Relaxed structures: Sr4ZnCdO6

Hydrostatic pressure was applied to Sr4ZnCdO6. The atoms and the lattice relaxed at each pressure.

Sr4ZnCdO6 (C2/m), unstable to distortion according to a learned potential, relaxed in HSE06 (VASP):
{"group": "C2/m", "cell": {"a": 5.35, "b": 13.36, "c": 5.345, "beta": 98.93}, "sites": [["Cd", "2a", 0, 0, 0], ["O", "4g", 0, 0.1645, 0], ["O", "4h", 0, 0.3392, 0.5], ["O", "4i", 0.2334, 0.5, 0.2645], ["Sr", "4g", 0, 0.3483, 0], ["Sr", "4h", 0, 0.1541, 0.5], ["Zn", "2d", 0, 0.5, 0.5]]}

Sr4ZnCdO6 (C2/m), unstable to distortion according to a learned potential, relaxed in r2SCAN (VASP):
{"group": "C2/m", "cell": {"a": 5.347, "b": 13.349, "c": 5.343, "beta": 99.15}, "sites": [["Cd", "2a", 0, 0, 0], ["O", "4g", 0, 0.1649, 0], ["O", "4h", 0, 0.3395, 0.5], ["O", "4i", 0.2333, 0.5, 0.2657], ["Sr", "4g", 0, 0.349, 0], ["Sr", "4h", 0, 0.1536, 0.5], ["Zn", "2d", 0, 0.5, 0.5]]}

Sr4ZnCdO6 (C2/m), at 2 GPa, relaxed in HSE06 (VASP):
{"group": "C2/m", "cell": {"a": 5.312, "b": 13.281, "c": 5.307, "beta": 99.36}, "sites": [["Cd", "2a", 0, 0, 0], ["O", "4g", 0, 0.1648, 0], ["O", "4h", 0, 0.3394, 0.5], ["O", "4i", 0.2342, 0.5, 0.2648], ["Sr", "4g", 0, 0.3485, 0], ["Sr", "4h", 0, 0.154, 0.5], ["Zn", "2d", 0, 0.5, 0.5]]}

Sr4ZnCdO6 (C2/m), at 2 GPa, relaxed in PBEsol (VASP):
{"group": "C2/m", "cell": {"a": 5.287, "b": 13.164, "c": 5.28, "beta": 99.81}, "sites": [["Cd", "2a", 0, 0, 0], ["O", "4g", 0, 0.1658, 0], ["O", "4h", 0, 0.3392, 0.5], ["O", "4i", 0.2344, 0.5, 0.2655], ["Sr", "4g", 0, 0.3493, 0], ["Sr", "4h", 0, 0.1533, 0.5], ["Zn", "2d", 0, 0.5, 0.5]]}

Sr4ZnCdO6 (C2/m), at 2 GPa, relaxed in r2SCAN (VASP):
{"group": "C2/m", "cell": {"a": 5.309, "b": 13.275, "c": 5.305, "beta": 99.58}, "sites": [["Cd", "2a", 0, 0, 0], ["O", "4g", 0, 0.1653, 0], ["O", "4h", 0, 0.3397, 0.5], ["O", "4i", 0.2341, 0.5, 0.2659], ["Sr", "4g", 0, 0.3491, 0], ["Sr", "4h", 0, 0.1535, 0.5], ["Zn", "2d", 0, 0.5, 0.5]]}

Sr4ZnCdO6 (C2/m), at 4 GPa, relaxed in HSE06 (VASP):
{"group": "C2/m", "cell": {"a": 5.277, "b": 13.21, "c": 5.272, "beta": 99.76}, "sites": [["Cd", "2a", 0, 0, 0], ["O", "4g", 0, 0.1651, 0], ["O", "4h", 0, 0.3396, 0.5], ["O", "4i", 0.2349, 0.5, 0.2651], ["Sr", "4g", 0, 0.3486, 0], ["Sr", "4h", 0, 0.154, 0.5], ["Zn", "2d", 0, 0.5, 0.5]]}

Sr4ZnCdO6 (C2/m), at 4 GPa, relaxed in PBEsol (VASP):
{"group": "C2/m", "cell": {"a": 5.25, "b": 13.1, "c": 5.246, "beta": 100.21}, "sites": [["Cd", "2a", 0, 0, 0], ["O", "4g", 0, 0.1661, 0], ["O", "4h", 0, 0.3394, 0.5], ["O", "4i", 0.2351, 0.5, 0.2658], ["Sr", "4g", 0, 0.3494, 0], ["Sr", "4h", 0, 0.1533, 0.5], ["Zn", "2d", 0, 0.5, 0.5]]}

Sr4ZnCdO6 (C2/m), at 4 GPa, relaxed in r2SCAN (VASP):
{"group": "C2/m", "cell": {"a": 5.275, "b": 13.208, "c": 5.27, "beta": 99.97}, "sites": [["Cd", "2a", 0, 0, 0], ["O", "4g", 0, 0.1656, 0], ["O", "4h", 0, 0.3399, 0.5], ["O", "4i", 0.2347, 0.5, 0.2661], ["Sr", "4g", 0, 0.3491, 0], ["Sr", "4h", 0, 0.1536, 0.5], ["Zn", "2d", 0, 0.5, 0.5]]}

Sr4ZnCdO6 (C2/m), at 6 GPa, relaxed in HSE06 (VASP):
{"group": "C2/m", "cell": {"a": 5.244, "b": 13.146, "c": 5.24, "beta": 100.13}, "sites": [["Cd", "2a", 0, 0, 0], ["O", "4g", 0, 0.1654, 0], ["O", "4h", 0, 0.3397, 0.5], ["O", "4i", 0.2354, 0.5, 0.2653], ["Sr", "4g", 0, 0.3487, 0], ["Sr", "4h", 0, 0.154, 0.5], ["Zn", "2d", 0, 0.5, 0.5]]}

Sr4ZnCdO6 (C2/m), at 6 GPa, relaxed in PBEsol (VASP):
{"group": "C2/m", "cell": {"a": 5.218, "b": 13.041, "c": 5.214, "beta": 100.59}, "sites": [["Cd", "2a", 0, 0, 0], ["O", "4g", 0, 0.1664, 0], ["O", "4h", 0, 0.3395, 0.5], ["O", "4i", 0.2356, 0.5, 0.266], ["Sr", "4g", 0, 0.3495, 0], ["Sr", "4h", 0, 0.1534, 0.5], ["Zn", "2d", 0, 0.5, 0.5]]}

Sr4ZnCdO6 (C2/m), at 6 GPa, relaxed in r2SCAN (VASP):
{"group": "C2/m", "cell": {"a": 5.244, "b": 13.147, "c": 5.239, "beta": 100.35}, "sites": [["Cd", "2a", 0, 0, 0], ["O", "4g", 0, 0.1658, 0], ["O", "4h", 0, 0.34, 0.5], ["O", "4i", 0.2352, 0.5, 0.2663], ["Sr", "4g", 0, 0.3492, 0], ["Sr", "4h", 0, 0.1536, 0.5], ["Zn", "2d", 0, 0.5, 0.5]]}
